Computed properties of Sc2Fe2Al (Immm)

Sc2Fe2Al was built from Sc2Co2Al (Immm) by replacing Co by Fe.

How was it computed?
r2SCAN: meta-GGA DFT, gave the structure
HSE06: hybrid DFT, relaxed for itself
PBEsol: plane-wave DFT, relaxed for itself

Computing times, on virtual CPUs of a shared AMD EPYC server
Method | k-points | One run
r2SCAN | 12×12×12 | 2.8 min on 2 CPUs
PBEsol | 12×12×12 | 2.3 min on 1 CPU
r2SCAN (second run) | 12×12×12 | 1.8 min on 2 CPUs
HSE06 | 10×10×10 | 3.3 min on 16 CPUs
PBEsol+DMFT (w2dynamics) | 8×8×8 | not given
One run is the wall time to compute the 5-atom cell from scratch, at fixed geometry with those k-points, plus any analysis of its bands, orbitals and charges, which differs between methods. DMFT's k-points and times are for primitive cells, which can have fewer atoms, and one run covers its bands and all the iterations of its loop.

r2SCAN tends to overstate a metal's moments. HSE06 tends to make a metal's bands too wide and its moments too large, so a GGA is often nearer to measurement. Bulk Sc2Fe2Al was computed with parallel spins. At its relaxed geometry under PBEsol, one antiparallel start ends within 15 meV per magnetic atom, so the true order is left open. That test may not hold for r2SCAN, which finds much larger moments.

What does the calculation predict?
Formation energy (eV/atom): r2SCAN gives −0.144, PBEsol gives −0.285
Spin moment per atom (μB): r2SCAN gives 0.58, HSE06 gives 0.74, PBEsol gives 0.20
Volume per atom (Å³): r2SCAN gives 16.96, PBEsol gives 15.60
Bulk modulus (GPa): r2SCAN gives 80, PBEsol gives 117

It has no band gap in r2SCAN, and the states at the Fermi level are mainly Fe d and Sc d. It has none in HSE06 either. Dynamical mean-field theory (PBEsol+DMFT in w2dynamics; U = 6.6 eV and J = 0.82 eV on Fe d) describes the paramagnet at 600 K. Such results depend on U and J. The paramagnet is a Fermi liquid. It has a mass enhancement of 1.8 and unscreened d moments of up to 0.8 μB.

What is known of its stability?
At 0 K, PBEsol finds no imaginary vibration at the zone centre.

Where are the atoms?
The crystal is orthorhombic (Immm). Its primitive cell in JSON:
{"lattice_angstrom": [[-2.0542, 2.5718, 4.0123], [2.0542, -2.5718, 4.0123], [2.0542, 2.5718, -4.0123]], "species": ["Al", "Sc", "Sc", "Fe", "Fe"], "fractional": [[0.0, 0.5, 0.5], [0.3009, 0.3009, 0.0], [0.6991, 0.6991, 0.0], [0.2735, 0.0, 0.2735], [0.7265, 0.0, 0.7265]]}